Relaxed structures: TiSn2TaSe3S5

In TiSn2TaSe3S5, every Ta atom was replaced by V or Nb. Each began in the structure of TiSn2TaSe3S5, and the atoms and the lattice relaxed within its symmetry.

TiSn2VSe3S5 (Pm), spin-polarized, relaxed in rev-vdW-DF2 (VASP):
{"group": "Pm", "cell": {"a": 5.854, "b": 3.498, "c": 12.894, "beta": 90.53}, "sites": [["S", "1a", 0.2264, 0, 0.4261], ["S", "1a", 0.7513, 0, 0.0767], ["S", "1a", 0.7725, 0, 0.5785], ["S", "1b", 0.2468, 0.5, 0.1531], ["S", "1b", 0.7525, 0.5, 0.8406], ["Se", "1a", 0.2674, 0, 0.9284], ["Se", "1b", 0.2749, 0.5, 0.6453], ["Se", "1b", 0.7244, 0.5, 0.3461], ["Sn", "1a", 0.0111, 0, 0.7547], ["Sn", "1a", 0.0179, 0, 0.2503], ["Ti", "1b", 0.9729, 0.5, 0.002], ["V", "1b", 0.9818, 0.5, 0.4983]]}

TiSn2NbSe3S5 (Pm), relaxed in rev-vdW-DF2 (VASP):
{"group": "Pm", "cell": {"a": 5.899, "b": 3.581, "c": 13.047, "beta": 90.74}, "sites": [["Nb", "1b", 0.9402, 0.5, 0.504], ["S", "1a", 0.2043, 0, 0.5742], ["S", "1a", 0.7472, 0, 0.4094], ["S", "1a", 0.7707, 0, 0.9296], ["S", "1b", 0.2528, 0.5, 0.8478], ["S", "1b", 0.7779, 0.5, 0.1575], ["Se", "1a", 0.288, 0, 0.0715], ["Se", "1b", 0.2618, 0.5, 0.353], ["Se", "1b", 0.7071, 0.5, 0.6606], ["Sn", "1a", 0.013, 0, 0.7568], ["Sn", "1a", 0.0373, 0, 0.2381], ["Ti", "1b", 0.9997, 0.5, 0.9974]]}
